Relaxed structures: SiC

In SiC, one C atom in 20 (site 2 of 5) was replaced by B, N or As. All runs used one cell of 40 atoms, in which the atoms and the lattice relaxed.

B substituting for C (site 2 of 5) in SiC (R3m), 1 in 20, relaxed in PBEsol (VASP):
{"group": "R3m", "cell": {"a": 6.172, "c": 38.063}, "sites": [["B", "3a", 0, 0, 0.6008], ["C", "3a", 0, 0, 0], ["C", "3a", 0, 0, 0.1327], ["C", "3a", 0, 0, 0.4008], ["C", "3a", 0, 0, 0.8668], ["C", "9b", 0, 0.5, 0.6001], ["C", "9b", 0, 0.5, 0.4], ["C", "9b", 0.003, 0.5015, 0.8657], ["C", "9b", 0.0033, 0.5016, 0.0011], ["C", "9b", 0.1671, 0.3341, 0.4668], ["Si", "3a", 0, 0, 0.05], ["Si", "3a", 0, 0, 0.182], ["Si", "3a", 0, 0, 0.4504], ["Si", "3a", 0, 0, 0.6518], ["Si", "3a", 0, 0, 0.9166], ["Si", "9b", 0.0002, 0.5001, 0.4498], ["Si", "9b", 0.0018, 0.5009, 0.0505], ["Si", "9b", 0.0066, 0.5033, 0.9153], ["Si", "9b", 0.1671, 0.3342, 0.5164], ["Si", "9b", 0.1673, 0.3346, 0.9836]]}

N substituting for C (site 2 of 5) in SiC (R3m), 1 in 20, relaxed in PBEsol (VASP):
{"group": "R3m", "cell": {"a": 6.154, "c": 37.674}, "sites": [["C", "3a", 0, 0, 0.0002], ["C", "3a", 0, 0, 0.1338], ["C", "3a", 0, 0, 0.3994], ["C", "3a", 0, 0, 0.8664], ["C", "9b", 0.0004, 0.5002, 0.1333], ["C", "9b", 0.002, 0.501, 0.6], ["C", "9b", 0.1668, 0.3336, 0.7333], ["C", "9b", 0.1672, 0.3344, 0.3328], ["C", "9b", 0.1679, 0.3359, 0.2003], ["N", "3a", 0, 0, 0.6001], ["Si", "3a", 0, 0, 0.0504], ["Si", "3a", 0, 0, 0.1841], ["Si", "3a", 0, 0, 0.4501], ["Si", "3a", 0, 0, 0.6505], ["Si", "3a", 0, 0, 0.916], ["Si", "9b", 0.0002, 0.5001, 0.1832], ["Si", "9b", 0.0008, 0.5004, 0.6501], ["Si", "9b", 0.0065, 0.5033, 0.9162], ["Si", "9b", 0.1667, 0.3334, 0.7837], ["Si", "9b", 0.1674, 0.3348, 0.3835]]}

As substituting for C (site 2 of 5) in SiC (R3m), 1 in 20, relaxed in PBEsol (VASP):
{"group": "R3m", "cell": {"a": 6.234, "c": 38.276}, "sites": [["As", "3a", 0, 0, 0.9005], ["C", "3a", 0, 0, 0.0984], ["C", "3a", 0, 0, 0.3681], ["C", "3a", 0, 0, 0.4997], ["C", "3a", 0, 0, 0.6333], ["C", "9b", 0, 0.5, 0.0999], ["C", "9b", 0.0019, 0.5009, 0.3667], ["C", "9b", 0.1685, 0.337, 0.969], ["C", "9b", 0.1686, 0.3371, 0.233], ["C", "9b", 0.17, 0.3399, 0.8314], ["Si", "3a", 0, 0, 0.0489], ["Si", "3a", 0, 0, 0.319], ["Si", "3a", 0, 0, 0.4496], ["Si", "3a", 0, 0, 0.5834], ["Si", "3a", 0, 0, 0.842], ["Si", "9b", 0.0004, 0.5002, 0.8495], ["Si", "9b", 0.0007, 0.5003, 0.3172], ["Si", "9b", 0.167, 0.334, 0.3835], ["Si", "9b", 0.1685, 0.3371, 0.7818], ["Si", "9b", 0.1921, 0.3841, 0.9205]]}
